Relaxed structures: In6NP4As

In In6NP4As, a fraction x of the In atoms was replaced by Ga. Every composition used one cell of 12 atoms with 6 of these sites, and the atoms and the lattice relaxed.

In6NP4As (R3), relaxed in PBEsol:
{"group": "R3", "cell": {"a": 7.035, "c": 19.949}, "sites": [["As", "3a", 0, 0, 0.0324], ["In", "3a", 0, 0, 0.1614], ["In", "3a", 0, 0, 0.4862], ["In", "3a", 0, 0, 0.843], ["In", "9b", 0.02, 0.7161, 0.3368], ["N", "3a", 0, 0, 0.3748], ["P", "3a", 0, 0, 0.7151], ["P", "9b", 0.014, 0.6777, 0.2089]]}

In6NP4As (R3), relaxed in r2SCAN+D3(BJ)-ATM:
{"group": "R3", "cell": {"a": 7.04, "c": 19.975}, "sites": [["As", "3a", 0, 0, 0.9667], ["In", "3a", 0, 0, 0.1576], ["In", "3a", 0, 0, 0.5137], ["In", "3a", 0, 0, 0.838], ["In", "9b", 0.0484, 0.6856, 0.33], ["N", "3a", 0, 0, 0.6253], ["P", "3a", 0, 0, 0.2854], ["P", "9b", 0.0031, 0.6563, 0.1245]]}

In6NP4As (R3), relaxed in HSE06:
{"group": "R3", "cell": {"a": 7.06, "c": 20.003}, "sites": [["As", "3a", 0, 0, 0.0335], ["In", "3a", 0, 0, 0.1624], ["In", "3a", 0, 0, 0.4864], ["In", "3a", 0, 0, 0.842], ["In", "9b", 0.0185, 0.7152, 0.3368], ["N", "3a", 0, 0, 0.3747], ["P", "3a", 0, 0, 0.7142], ["P", "9b", 0.013, 0.6767, 0.2088]]}

In5GaNP4As (R3), relaxed in PBEsol:
{"group": "R3", "cell": {"a": 6.95, "c": 19.722}, "sites": [["As", "3a", 0, 0, 0.0404], ["Ga", "3a", 0, 0, 0.1632], ["In", "3a", 0, 0, 0.4882], ["In", "3a", 0, 0, 0.8403], ["In", "9b", 0.014, 0.7137, 0.3364], ["N", "3a", 0, 0, 0.3763], ["P", "3a", 0, 0, 0.7119], ["P", "9b", 0.01, 0.6927, 0.2068]]}

In5GaNP4As (R3), relaxed in r2SCAN+D3(BJ)-ATM:
{"group": "R3", "cell": {"a": 6.954, "c": 19.738}, "sites": [["As", "3a", 0, 0, 0.041], ["Ga", "3a", 0, 0, 0.1635], ["In", "3a", 0, 0, 0.4883], ["In", "3a", 0, 0, 0.8399], ["In", "9b", 0.0131, 0.713, 0.3365], ["N", "3a", 0, 0, 0.3763], ["P", "3a", 0, 0, 0.7115], ["P", "9b", 0.0097, 0.6927, 0.2068]]}

In5GaNP4As (R3), relaxed in HSE06:
{"group": "R3", "cell": {"a": 6.976, "c": 19.778}, "sites": [["As", "3a", 0, 0, 0.9591], ["Ga", "3a", 0, 0, 0.8363], ["In", "3a", 0, 0, 0.1603], ["In", "3a", 0, 0, 0.5119], ["In", "9b", 0.0467, 0.6798, 0.3301], ["N", "3a", 0, 0, 0.6239], ["P", "3a", 0, 0, 0.2887], ["P", "9b", 0.0251, 0.6762, 0.4599]]}

In3Ga3NP4As (P1), relaxed in PBEsol:
12
Lattice="3.3716 1.959 6.4182 -3.407 1.9382 6.4432 -0.0357 -3.879 6.4252" pbc="T T T"
Ga -0.036 0.03 3.118
P 0.011 0.136 5.491
P 1.16 -1.987 8.84
P 1.104 2.033 8.766
P -2.368 -0.038 8.974
In 0.01 0.002 9.89
N 0.03 -0.081 12.103
Ga 0.875 -1.713 12.779
In -2.056 0.069 12.759
In 1.058 1.698 12.863
Ga -0.074 -0.023 16.102
As -0.193 -0.003 18.499

In3Ga3NP4As (P1), relaxed in r2SCAN+D3(BJ)-ATM:
12
Lattice="3.3713 1.9596 6.4214 -3.4079 1.9367 6.4478 -0.0381 -3.8769 6.4287" pbc="T T T"
Ga -0.036 0.033 3.129
P 0.009 0.136 5.501
P 1.158 -1.988 8.845
P 1.107 2.038 8.772
P -2.373 -0.034 8.979
In 0.008 0.004 9.894
N 0.029 -0.085 12.11
Ga 0.878 -1.713 12.786
In -2.06 0.061 12.769
In 1.052 1.7 12.869
Ga -0.078 -0.019 16.107
As -0.198 -0.002 18.5

InGa5NP4As (R3), relaxed in PBEsol:
{"group": "R3", "cell": {"a": 6.565, "c": 18.853}, "sites": [["As", "3a", 0, 0, 0.0381], ["Ga", "3a", 0, 0, 0.1648], ["Ga", "3a", 0, 0, 0.8384], ["Ga", "9b", 0.0134, 0.7159, 0.3361], ["In", "3a", 0, 0, 0.4864], ["N", "3a", 0, 0, 0.3683], ["P", "3a", 0, 0, 0.7122], ["P", "9b", 0.0137, 0.6734, 0.8778]]}

InGa5NP4As (R3), relaxed in r2SCAN+D3(BJ)-ATM:
{"group": "R3", "cell": {"a": 6.558, "c": 18.855}, "sites": [["As", "3a", 0, 0, 0.0389], ["Ga", "3a", 0, 0, 0.1653], ["Ga", "3a", 0, 0, 0.8379], ["Ga", "9b", 0.0123, 0.7148, 0.336], ["In", "3a", 0, 0, 0.4864], ["N", "3a", 0, 0, 0.3681], ["P", "3a", 0, 0, 0.7119], ["P", "9b", 0.0139, 0.6741, 0.8778]]}

InGa5NP4As (R3), relaxed in HSE06:
{"group": "R3", "cell": {"a": 6.592, "c": 18.924}, "sites": [["As", "3a", 0, 0, 0.9615], ["Ga", "3a", 0, 0, 0.1619], ["Ga", "3a", 0, 0, 0.835], ["Ga", "9b", 0.0492, 0.6792, 0.3305], ["In", "3a", 0, 0, 0.5134], ["N", "3a", 0, 0, 0.6315], ["P", "3a", 0, 0, 0.2881], ["P", "9b", 0.0066, 0.6801, 0.789]]}

Ga6NP4As (R3), relaxed in PBEsol:
{"group": "R3", "cell": {"a": 6.482, "c": 18.481}, "sites": [["As", "3a", 0, 0, 0.9656], ["Ga", "3a", 0, 0, 0.1582], ["Ga", "3a", 0, 0, 0.515], ["Ga", "3a", 0, 0, 0.8369], ["Ga", "9b", 0.0528, 0.6861, 0.3299], ["N", "3a", 0, 0, 0.6256], ["P", "3a", 0, 0, 0.2854], ["P", "9b", 0.0032, 0.6565, 0.1245]]}

Ga6NP4As (R3), relaxed in r2SCAN+D3(BJ)-ATM:
{"group": "R3", "cell": {"a": 6.474, "c": 18.474}, "sites": [["As", "3a", 0, 0, 0.0353], ["Ga", "3a", 0, 0, 0.1636], ["Ga", "3a", 0, 0, 0.4853], ["Ga", "3a", 0, 0, 0.8409], ["Ga", "9b", 0.018, 0.7182, 0.3367], ["N", "3a", 0, 0, 0.3745], ["P", "3a", 0, 0, 0.714], ["P", "9b", 0.0125, 0.6763, 0.2088]]}

Ga6NP4As (R3), relaxed in HSE06:
{"group": "R3", "cell": {"a": 6.511, "c": 18.548}, "sites": [["As", "3a", 0, 0, 0.0351], ["Ga", "3a", 0, 0, 0.1634], ["Ga", "3a", 0, 0, 0.4852], ["Ga", "3a", 0, 0, 0.8411], ["Ga", "9b", 0.0181, 0.7189, 0.3369], ["N", "3a", 0, 0, 0.3745], ["P", "3a", 0, 0, 0.7139], ["P", "9b", 0.0126, 0.6765, 0.2087]]}
